Relaxed structures: K3LiGe4

In K3LiGe4, one K atom in 12 (16-fold site) was replaced by Na, Sr or Ba. All runs used one cell of 32 atoms, in which the atoms and the lattice relaxed.

K3LiGe4 (Pnma), relaxed in PBEsol (GPAW):
{"group": "Pnma", "cell": {"a": 7.635, "b": 9.748, "c": 12.327}, "sites": [["Ge", "4c", 0.0083, 0.25, 0.0903], ["Ge", "4c", 0.1354, 0.25, 0.8942], ["Ge", "8d", 0.202, 0.6208, 0.5486], ["K", "4c", 0.1575, 0.25, 0.5992], ["K", "8d", 0.1611, 0.0543, 0.3047], ["Li", "4a", 0, 0, 0]]}

Na substituting for K (16-fold site) in K3LiGe4 (Pnma), 1 in 12, relaxed in PBEsol (GPAW):
32
Lattice="7.5687 0 -0.0069 0 9.7212 0 -0.0114 0 12.3363" pbc="T T T"
Li 7.563 4.863 0
Li 7.563 9.719 0
Ge 2.259 1.172 0.6
Ge 2.259 3.689 0.6
Ge 0.049 2.43 1.119
K 2.591 7.291 1.211
Ge 6.539 7.291 1.303
K 5.003 0.516 2.426
K 5.003 4.344 2.426
K 1.201 0.509 3.74
K 1.201 4.352 3.74
Ge 2.756 7.291 4.86
Ge 3.862 2.43 5.027
K 6.356 7.291 4.956
Ge 6.051 1.168 5.649
Ge 6.051 3.692 5.649
Li 3.764 0.004 6.185
Li 3.764 4.857 6.185
Ge 1.5 6.03 6.755
Ge 1.5 8.551 6.755
Na 1.351 2.43 7.102
Ge 3.711 7.291 7.285
Ge 4.727 2.43 7.5
K 6.377 5.343 8.608
K 6.377 9.239 8.608
K 2.548 5.35 9.894
K 2.548 9.232 9.894
Ge 1.002 2.43 11.033
K 4.954 2.43 11.124
Ge 7.498 7.291 11.223
Ge 5.285 6.034 11.734
Ge 5.285 8.548 11.734

Sr substituting for K (16-fold site) in K3LiGe4 (Pnma), 1 in 12, spin-polarized, relaxed in PBEsol (GPAW):
32
Lattice="7.5537 0 -0.0346 0 9.7559 0 -0.0556 0 12.3109" pbc="T T T"
Ge 2.269 1.183 0.514
Ge 2.269 3.695 0.514
Ge 0.056 2.439 1.02
K 2.602 7.317 1.227
Ge 6.545 7.317 1.331
K 4.988 0.547 2.411
K 4.988 4.331 2.411
K 1.17 0.457 3.642
K 1.17 4.421 3.642
Ge 2.686 7.317 4.844
K 6.319 7.317 4.938
Ge 3.811 2.439 5.111
Ge 6.055 1.159 5.632
Ge 6.055 3.719 5.632
Li 3.752 4.898 6.144
Li 3.752 9.736 6.144
Ge 1.461 6.019 6.739
Ge 1.461 8.615 6.739
Sr 1.197 2.439 7.2
Ge 3.682 7.317 7.234
Ge 4.781 2.439 7.512
K 6.281 5.447 8.592
K 6.281 9.187 8.592
K 2.515 5.448 9.889
K 2.515 9.186 9.889
Ge 0.989 2.439 10.894
K 4.908 2.439 11.033
Ge 7.442 7.317 11.221
Ge 5.234 6.06 11.745
Ge 5.234 8.574 11.745
Li -0.055 0 12.293
Li -0.055 4.878 12.293

Ba substituting for K (16-fold site) in K3LiGe4 (Pnma), 1 in 12, relaxed in PBEsol (GPAW):
32
Lattice="7.5905 0 -0.0112 0 9.744 0 -0.0179 0 12.2948" pbc="T T T"
Ge 2.285 1.178 0.535
Ge 2.285 3.694 0.535
Ge 0.068 2.436 1.026
K 2.618 7.308 1.231
Ge 6.583 7.308 1.344
K 5.006 0.536 2.431
K 5.006 4.336 2.431
K 1.183 0.461 3.66
K 1.183 4.411 3.66
Ge 2.745 7.308 4.825
K 6.382 7.308 4.954
Ge 3.801 2.436 5.152
Ge 6.056 1.145 5.606
Ge 6.056 3.727 5.606
Li 3.783 4.901 6.116
Li 3.783 9.715 6.116
Ge 1.519 6.017 6.732
Ge 1.519 8.599 6.732
Ge 3.748 7.308 7.21
Ba 1.152 2.436 7.289
Ge 4.863 2.436 7.514
K 6.316 5.464 8.577
K 6.316 9.152 8.577
K 2.575 5.454 9.889
K 2.575 9.162 9.889
Ge 1.038 2.436 10.906
K 4.983 2.436 11.05
Ge 7.518 7.308 11.215
Ge 5.312 6.05 11.743
Ge 5.312 8.566 11.743
Li -0.008 4.873 12.276
Li -0.008 9.743 12.276
